Relaxed structures: MnCoNi4

Hydrostatic pressure was applied to MnCoNi4. The atoms and the lattice relaxed at each pressure.

MnCoNi4 (Pmm2), spin-polarized, relaxed in PBEsol (our DFT code):
{"group": "Pmm2", "cell": {"a": 2.451, "b": 3.505, "c": 7.368}, "sites": [["Co", "1d", 0.5, 0.5, 0.1656], ["Mn", "1d", 0.5, 0.5, 0.5004], ["Ni", "1a", 0, 0, 0.0018], ["Ni", "1a", 0, 0, 0.33], ["Ni", "1a", 0, 0, 0.6682], ["Ni", "1d", 0.5, 0.5, 0.834]]}

MnCoNi4 (Pmm2), spin-polarized, relaxed in vdW-DF2 (VASP):
{"group": "Pmm2", "cell": {"a": 2.582, "b": 3.631, "c": 7.719}, "sites": [["Co", "1d", 0.5, 0.5, 0.1651], ["Mn", "1d", 0.5, 0.5, 0.5002], ["Ni", "1a", 0, 0, 0.002], ["Ni", "1a", 0, 0, 0.3274], ["Ni", "1a", 0, 0, 0.6705], ["Ni", "1d", 0.5, 0.5, 0.8348]]}

MnCoNi4 (Pmm2), spin-polarized, relaxed in LDA (SIESTA) (doubtful):
{"group": "Pmm2", "cell": {"a": 2.4, "b": 3.475, "c": 7.205}, "sites": [["Co", "1d", 0.5, 0.5, 0.1681], ["Mn", "1d", 0.5, 0.5, 0.4997], ["Ni", "1a", 0, 0, 0.0023], ["Ni", "1a", 0, 0, 0.3341], ["Ni", "1a", 0, 0, 0.6639], ["Ni", "1d", 0.5, 0.5, 0.832]]}

MnCoNi4 (Pmm2), at 5 GPa, spin-polarized, relaxed in r2SCAN (our DFT code):
{"group": "Pmm2", "cell": {"a": 2.512, "b": 3.454, "c": 7.485}, "sites": [["Co", "1d", 0.5, 0.5, 0.162], ["Mn", "1d", 0.5, 0.5, 0.5015], ["Ni", "1a", 0, 0, 0.0003], ["Ni", "1a", 0, 0, 0.3246], ["Ni", "1a", 0, 0, 0.6753], ["Ni", "1d", 0.5, 0.5, 0.8363]]}

MnCoNi4 (Pmm2), at 5 GPa, spin-polarized, relaxed in PBEsol (our DFT code):
{"group": "Pmm2", "cell": {"a": 2.426, "b": 3.484, "c": 7.297}, "sites": [["Co", "1d", 0.5, 0.5, 0.1661], ["Mn", "1d", 0.5, 0.5, 0.5004], ["Ni", "1a", 0, 0, 0.0018], ["Ni", "1a", 0, 0, 0.3313], ["Ni", "1a", 0, 0, 0.6669], ["Ni", "1d", 0.5, 0.5, 0.8334]]}

MnCoNi4 (Pmm2), at 5 GPa, spin-polarized, relaxed in vdW-DF2 (VASP):
{"group": "Pmm2", "cell": {"a": 2.543, "b": 3.608, "c": 7.614}, "sites": [["Co", "1d", 0.5, 0.5, 0.1658], ["Mn", "1d", 0.5, 0.5, 0.5], ["Ni", "1a", 0, 0, 0.0018], ["Ni", "1a", 0, 0, 0.3282], ["Ni", "1a", 0, 0, 0.6699], ["Ni", "1d", 0.5, 0.5, 0.8343]]}

MnCoNi4 (Pmm2), at 10 GPa, spin-polarized, relaxed in r2SCAN (our DFT code):
{"group": "Pmm2", "cell": {"a": 2.491, "b": 3.434, "c": 7.424}, "sites": [["Co", "1d", 0.5, 0.5, 0.1623], ["Mn", "1d", 0.5, 0.5, 0.5013], ["Ni", "1a", 0, 0, 0.0002], ["Ni", "1a", 0, 0, 0.3252], ["Ni", "1a", 0, 0, 0.6748], ["Ni", "1d", 0.5, 0.5, 0.8362]]}

MnCoNi4 (Pmm2), at 10 GPa, spin-polarized, relaxed in PBEsol (our DFT code):
{"group": "Pmm2", "cell": {"a": 2.404, "b": 3.465, "c": 7.234}, "sites": [["Co", "1d", 0.5, 0.5, 0.1666], ["Mn", "1d", 0.5, 0.5, 0.5004], ["Ni", "1a", 0, 0, 0.0018], ["Ni", "1a", 0, 0, 0.3324], ["Ni", "1a", 0, 0, 0.6659], ["Ni", "1d", 0.5, 0.5, 0.8329]]}

MnCoNi4 (Pmm2), at 10 GPa, spin-polarized, relaxed in vdW-DF2 (VASP):
{"group": "Pmm2", "cell": {"a": 2.507, "b": 3.585, "c": 7.524}, "sites": [["Co", "1d", 0.5, 0.5, 0.1662], ["Mn", "1d", 0.5, 0.5, 0.5], ["Ni", "1a", 0, 0, 0.0018], ["Ni", "1a", 0, 0, 0.3293], ["Ni", "1a", 0, 0, 0.6687], ["Ni", "1d", 0.5, 0.5, 0.8339]]}

MnCoNi4 (Pmm2), at 20 GPa, spin-polarized, relaxed in r2SCAN (our DFT code):
{"group": "Pmm2", "cell": {"a": 2.455, "b": 3.399, "c": 7.321}, "sites": [["Co", "1d", 0.5, 0.5, 0.163], ["Mn", "1d", 0.5, 0.5, 0.501], ["Ni", "1a", 0, 0, 0.0001], ["Ni", "1a", 0, 0, 0.3261], ["Ni", "1a", 0, 0, 0.6739], ["Ni", "1d", 0.5, 0.5, 0.8359]]}

MnCoNi4 (Pmm2), at 20 GPa, spin-polarized, relaxed in PBEsol (our DFT code):
{"group": "Pmm2", "cell": {"a": 2.372, "b": 3.431, "c": 7.136}, "sites": [["Co", "1d", 0.5, 0.5, 0.1673], ["Mn", "1d", 0.5, 0.5, 0.5002], ["Ni", "1a", 0, 0, 0.0017], ["Ni", "1a", 0, 0, 0.3333], ["Ni", "1a", 0, 0, 0.6651], ["Ni", "1d", 0.5, 0.5, 0.8325]]}

MnCoNi4 (Pmm2), at 20 GPa, spin-polarized, relaxed in vdW-DF2 (VASP):
{"group": "Pmm2", "cell": {"a": 2.454, "b": 3.538, "c": 7.381}, "sites": [["Co", "1d", 0.5, 0.5, 0.167], ["Mn", "1d", 0.5, 0.5, 0.5002], ["Ni", "1a", 0, 0, 0.0018], ["Ni", "1a", 0, 0, 0.3316], ["Ni", "1a", 0, 0, 0.6663], ["Ni", "1d", 0.5, 0.5, 0.8331]]}

MnCoNi4 (Pmm2), at 20 GPa, spin-polarized, relaxed in HSE06 (our DFT code):
{"group": "Pmm2", "cell": {"a": 2.539, "b": 3.317, "c": 7.537}, "sites": [["Co", "1d", 0.5, 0.5, 0.1602], ["Mn", "1d", 0.5, 0.5, 0.5008], ["Ni", "1a", 0, 0, 0.3266], ["Ni", "1a", 0, 0, 0.6754], ["Ni", "1a", 0, 0, 0.9986], ["Ni", "1d", 0.5, 0.5, 0.8382]]}

MnCoNi4 (Pmm2), at 20 GPa, spin-polarized, relaxed in LDA (SIESTA) (doubtful):
{"group": "Pmm2", "cell": {"a": 2.349, "b": 3.397, "c": 7.051}, "sites": [["Co", "1d", 0.5, 0.5, 0.1686], ["Mn", "1d", 0.5, 0.5, 0.4991], ["Ni", "1a", 0, 0, 0.0016], ["Ni", "1a", 0, 0, 0.3343], ["Ni", "1a", 0, 0, 0.6643], ["Ni", "1d", 0.5, 0.5, 0.8321]]}
